Cs4NiGe2O7 (P-1)

The starting structure is that of Cs4CuSi2O7 (P-1), with Cu replaced by Ni, and Si replaced by Ge.

VASP relaxed the atoms and the lattice in PBE+U, with PBE PAW potentials (O, Ni_pv, Ge_d, Cs_sv), a 520 eV cutoff, Gaussian smearing of 0.05 eV, U = 6.2 eV on Ni d and 3×3×3 k-points along the computed cell's own vectors. r2SCAN was run once at that geometry, with no U, from the same starting spins. The spins are collinear and spin–orbit coupling is left out, so no moment has an orbital part. An atom's moment is the part within a sphere round it, so the atoms' moments needn't add up to the cell's. In a test, such moments on V to Ni lay typically 0.2 to 0.4 μB from measured ordered moments. In a test, a search of spin orders like the one below ended with antiparallel spins for three in four known antiferromagnets, and with parallel ones for seven in eight ferromagnets.

Computing times, on virtual CPUs of a shared Intel Xeon server
Method | k-points | Work | Runs | Total CPU time
PBE+U (VASP) | 3×3×3 | 1 cell of 28 atoms, relaxed | 10 | 51 h
r2SCAN (VASP) | 3×3×3 | 1 cell of 28 atoms, fixed geometry | 1 | 2.6 h
A total includes any relaxation, mostly from another method's geometry, and further runs for band edges, spin states, other properties or references, whose cells and meshes can differ.

The PBE+U formation energy is against the pure elements, each relaxed by the same method but with no U on Ni. It includes the fitted corrections of Wang et al. (2021) that the Materials Project uses: −0.687 eV for each O and −2.541 eV for each Ni. In a test on known compounds, such values lay typically 0.05 eV per atom from measured enthalpies, and over 0.18 in one case of ten. It doesn't show whether the crystal is stable against other compounds.

The crystal is triclinic (P-1). Its 28-atom cell in POSCAR format:
Cs4NiGe2O7
1.0
-3.9004 3.2915 -6.5405
-4.2814 -7.3439 0.1442
-5.322 3.8813 6.6494
O Ni Ge Cs
14 2 4 8
Direct
0.9852 0.2464 0.2364
0.4421 0.5853 0.2059
0.5148 0.2536 0.2636
0.7342 0.0136 0.1764
0.7658 0.4864 0.3236
0.0579 0.9147 0.2941
0 0 0
0.4852 0.7464 0.7364
0.9421 0.0853 0.7059
0.0148 0.7536 0.7636
0.2342 0.5136 0.6764
0.2658 0.9864 0.8236
0.5579 0.4147 0.7941
0.5 0.5 0.5
0.75 0.25 0.25
0.25 0.75 0.75
0.5471 0.4636 0.3174
0.9529 0.0364 0.1826
0.0471 0.9636 0.8174
0.4529 0.5364 0.6826
0.1292 0.5844 0.3522
0.3708 0.9156 0.1478
0.7421 0.6583 0.0222
0.7579 0.8417 0.4778
0.6292 0.0844 0.8522
0.8708 0.4156 0.6478
0.2421 0.1583 0.5222
0.2579 0.3417 0.9778

Spin moments in μB, in the same order of atoms:
PBE+U: 0.06 0.00 0.06 0.04 0.04 0.00 0.00 −0.06 0.00 −0.06 −0.04 −0.04 0.00 0.00 1.75 −1.75 0.00 0.00 0.00 0.00 0.00 0.00 0.00 0.00 0.00 0.00 0.00 0.00
r2SCAN: 0.11 0.00 0.11 0.06 0.06 0.00 0.00 −0.11 0.00 −0.11 −0.06 −0.06 0.00 0.00 1.62 −1.62 0.00 0.00 0.00 0.00 0.00 0.00 0.00 0.00 0.00 0.00 0.00 0.00

Property | Method and value
Net spin moment of the 28-atom cell | PBE+U gives 0.00 μB, r2SCAN gives 0.01 μB
Formation energy | PBE+U gives −1.914 eV/atom
Volume | PBE+U gives 23.15 Å³ per atom

In PBE+U the state given has antiparallel spins that cancel, and a gap at the computed k-points. Its spins started with sizes of 3 μB on Ni. The cell was doubled to hold this order. The crystal was first relaxed from a start with parallel spins, and two other patterns of signs were then tried at that geometry. The lower lay 109 meV per atom of Ni below the first state, so it was relaxed in its turn and is the one given. The first had parallel spins, with a net moment of 4.00 μB for this cell. An order that wasn't tried may lie lower. The relaxation kept the symmetry of the atoms and their starting spins. Any distortions of under 0.02 Å were then averaged out.